Relaxed structures: Y6SbTe3S2

Films of Y6SbTe3S2 with (010) faces were cut to different thicknesses. Each has the bulk's composition, and bare surfaces. Indices refer to the conventional cell of the ordered crystal (C2/m). On the hexagonal axes of the simpler crystal in which S and Sb aren't told apart, (010) is of the type {11-20}. The in-plane lattice was held at the bulk's, and all atoms relaxed.

Y6SbTe3S2 (C2/m), relaxed in r2SCAN+rVV10:
{"group": "C2/m", "cell": {"a": 7.219, "b": 12.486, "c": 7.406, "beta": 109.02}, "sites": [["S", "4g", 0, 0.332, 0], ["Sb", "2a", 0, 0, 0], ["Te", "2d", 0, 0.5, 0.5], ["Te", "4h", 0, 0.1601, 0.5], ["Y", "4i", 0.2158, 0.5, 0.211], ["Y", "8j", 0.2496, 0.1766, 0.2162]]}

The (010) surface of Y6SbTe3S2 (C2/m), 6.2 Å film, relaxed in r2SCAN:
12
Lattice="7.4353 -0.0072 0 -2.3553 6.8571 0 0 0 17.3831" pbc="T T F"
Te 2.54 3.425 6.373
S 0 0 6.74
Y 5.157 1.597 6.718
Y -0.077 5.253 6.718
Te 3.718 -0.004 8.692
Y 1.2 1.642 8.692
Sb -1.178 3.429 8.692
Y 3.88 5.208 8.692
S 0 0 10.643
Y 5.157 1.597 10.665
Y -0.077 5.253 10.665
Te 2.54 3.425 11.01

The (010) surface of Y6SbTe3S2 (C2/m), 6.2 Å film, relaxed in PBEsol:
12
Lattice="7.3466 0.0002 0 -2.3205 6.7515 0 0 0 17.3831" pbc="T T F"
Te 2.513 3.376 6.397
S 0 0 6.748
Y 5.096 1.572 6.735
Y -0.07 5.179 6.735
Te 3.673 0 8.692
Y 1.19 1.611 8.692
Sb -1.16 3.376 8.692
Y 3.836 5.141 8.692
S 0 0 10.635
Y 5.096 1.572 10.648
Y -0.07 5.179 10.648
Te 2.513 3.376 10.986

The (010) surface of Y6SbTe3S2 (C2/m), 6.2 Å film, relaxed in r2SCAN+rVV10:
12
Lattice="7.4066 -0.0073 0 -2.3463 6.8275 0 0 0 17.3831" pbc="T T F"
Te 2.53 3.41 6.378
S 0 0 6.743
Y 5.134 1.594 6.708
Y -0.073 5.227 6.708
Te 3.703 -0.004 8.692
Y 1.197 1.637 8.692
Sb -1.173 3.414 8.692
Y 3.863 5.184 8.692
S 0 0 10.641
Y 5.134 1.594 10.675
Y -0.073 5.227 10.675
Te 2.53 3.41 11.005

The (010) surface of Y6SbTe3S2 (C2/m), 12.3 Å film, relaxed in r2SCAN:
24
Lattice="7.4353 -0.0072 0 -2.3553 6.8571 0 0 0 23.5565" pbc="T T F"
Te 2.54 3.425 6.344
S 0 0 6.627
Y 5.003 1.464 6.696
Y 0.077 5.386 6.696
Sb -1.178 3.429 8.508
Y 1.129 1.579 8.572
Y 3.951 5.271 8.572
Te 3.718 -0.004 8.906
S 0 0 10.672
Te 2.54 3.425 10.684
Y 5.285 1.767 10.838
Y -0.205 5.083 10.838
Y 0.973 1.654 12.719
Y 4.107 5.196 12.719
Te 3.718 -0.004 12.872
S -1.178 3.429 12.884
Te 2.54 3.425 14.651
Sb 0 0 15.048
Y 5.128 1.843 14.985
Y -0.048 5.007 14.985
Y 1.255 1.957 16.861
S -1.178 3.429 16.929
Y 3.825 4.893 16.861
Te 3.718 -0.004 17.213

The (010) surface of Y6SbTe3S2 (C2/m), 12.3 Å film, relaxed in PBEsol:
24
Lattice="7.3466 0.0002 0 -2.3205 6.7515 0 0 0 23.5565" pbc="T T F"
Te 2.513 3.376 6.421
S 0 0 6.666
Y 4.977 1.463 6.782
Y 0.049 5.289 6.782
Y 1.116 1.533 8.629
Sb -1.16 3.376 8.592
Y 3.91 5.218 8.629
Te 3.673 0 8.945
S 0 0 10.691
Te 2.513 3.376 10.683
Y 5.216 1.731 10.875
Y -0.19 5.021 10.875
Y 0.971 1.645 12.681
Y 4.055 5.107 12.681
Te 3.673 0 12.874
S -1.16 3.376 12.866
Te 2.513 3.376 14.611
Y 5.07 1.842 14.928
Y -0.044 4.909 14.928
Sb 0 0 14.964
Y 1.21 1.913 16.774
Y 3.816 4.839 16.774
S -1.16 3.376 16.891
Te 3.673 0 17.135

The (010) surface of Y6SbTe3S2 (C2/m), 12.3 Å film, relaxed in r2SCAN+rVV10:
24
Lattice="7.4066 -0.0073 0 -2.3463 6.8275 0 0 0 23.5565" pbc="T T F"
Te 2.53 3.41 6.362
S 0 0 6.638
Y 4.987 1.461 6.702
Y 0.073 5.36 6.702
Sb -1.173 3.414 8.522
Y 1.127 1.571 8.588
Y 3.934 5.249 8.588
Te 3.703 -0.004 8.912
S 0 0 10.675
Te 2.53 3.41 10.689
Y 5.261 1.76 10.844
Y -0.201 5.06 10.844
Y 0.973 1.647 12.713
Y 4.088 5.174 12.713
Te 3.703 -0.004 12.867
S -1.173 3.414 12.882
Te 2.53 3.41 14.645
Sb 0 0 15.035
Y 5.107 1.835 14.968
Y -0.046 4.985 14.968
Y 1.246 1.946 16.854
S -1.173 3.414 16.919
Y 3.814 4.874 16.854
Te 3.703 -0.004 17.194

The (010) surface of Y6SbTe3S2 (C2/m), 18.5 Å film, relaxed in r2SCAN:
36
Lattice="7.4353 -0.0072 0 -2.3553 6.8571 0 0 0 29.7298" pbc="T T F"
Te 2.54 3.425 6.315
S 0 0 6.58
Y 4.993 1.454 6.647
Y 0.087 5.396 6.647
Sb -1.178 3.429 8.443
Y 1.122 1.569 8.529
Y 3.958 5.281 8.529
Te 3.718 -0.004 8.859
Te 2.54 3.425 10.631
S 0 0 10.655
Y 5.292 1.758 10.785
Y -0.212 5.092 10.785
Y 1.015 1.703 12.662
Y 4.065 5.147 12.662
Te 3.718 -0.004 12.833
S -1.178 3.429 12.784
Sb 0 0 14.865
Y 5.188 1.924 14.865
Te 2.54 3.425 14.865
Y -0.108 4.926 14.865
Te 3.718 -0.004 16.896
S -1.178 3.429 16.946
Y 1.015 1.703 17.068
Y 4.065 5.147 17.068
Y 5.292 1.758 18.945
Y -0.212 5.092 18.945
S 0 0 19.075
Te 2.54 3.425 19.099
Te 3.718 -0.004 20.871
Y 1.122 1.569 21.201
Y 3.958 5.281 21.201
Sb -1.178 3.429 21.286
Y 4.993 1.454 23.083
Y 0.087 5.396 23.083
S 0 0 23.15
Te 2.54 3.425 23.415

The (010) surface of Y6SbTe3S2 (C2/m), 18.5 Å film, relaxed in PBEsol:
36
Lattice="7.3466 0.0002 0 -2.3205 6.7515 0 0 0 29.7298" pbc="T T F"
Te 2.513 3.376 6.441
S 0 0 6.665
Y 4.968 1.457 6.785
Y 0.059 5.295 6.785
Y 1.107 1.519 8.638
Sb -1.16 3.376 8.58
Y 3.919 5.233 8.638
Te 3.673 0 8.946
S 0 0 10.723
Te 2.513 3.376 10.671
Y 5.22 1.716 10.871
Y -0.194 5.036 10.871
Y 1.015 1.682 12.678
Y 4.011 5.07 12.678
S -1.16 3.376 12.812
Te 3.673 0 12.887
Sb 0 0 14.865
Y 5.125 1.911 14.865
Te 2.513 3.376 14.865
Y -0.099 4.84 14.865
Te 3.673 0 16.843
S -1.16 3.376 16.918
Y 1.015 1.682 17.052
Y 4.011 5.07 17.052
Y 5.22 1.716 18.859
Y -0.194 5.036 18.859
S 0 0 19.007
Te 2.513 3.376 19.058
Te 3.673 0 20.784
Y 1.107 1.519 21.092
Sb -1.16 3.376 21.15
Y 3.919 5.233 21.092
Y 4.968 1.457 22.945
Y 0.059 5.295 22.945
S 0 0 23.064
Te 2.513 3.376 23.289

The (010) surface of Y6SbTe3S2 (C2/m), 18.5 Å film, relaxed in r2SCAN+rVV10:
36
Lattice="7.4066 -0.0073 0 -2.3463 6.8275 0 0 0 29.7298" pbc="T T F"
Te 2.53 3.41 6.346
S 0 0 6.602
Y 4.98 1.453 6.665
Y 0.081 5.367 6.665
Sb -1.173 3.414 8.472
Y 1.118 1.56 8.559
Y 3.942 5.261 8.559
Te 3.703 -0.004 8.875
Te 2.53 3.41 10.644
S 0 0 10.672
Y 5.266 1.75 10.803
Y -0.206 5.07 10.803
Y 1.015 1.696 12.668
Y 4.045 5.125 12.668
Te 3.703 -0.004 12.843
S -1.173 3.414 12.793
Sb 0 0 14.865
Y 5.164 1.914 14.865
Te 2.53 3.41 14.865
Y -0.104 4.906 14.865
Te 3.703 -0.004 16.887
S -1.173 3.414 16.937
Y 1.015 1.696 17.062
Y 4.045 5.125 17.062
Y 5.266 1.75 18.926
Y -0.206 5.07 18.926
S 0 0 19.058
Te 2.53 3.41 19.085
Te 3.703 -0.004 20.855
Y 1.118 1.56 21.17
Y 3.942 5.261 21.17
Sb -1.173 3.414 21.258
S 0 0 23.128
Y 4.98 1.453 23.064
Y 0.081 5.367 23.064
Te 2.53 3.41 23.384
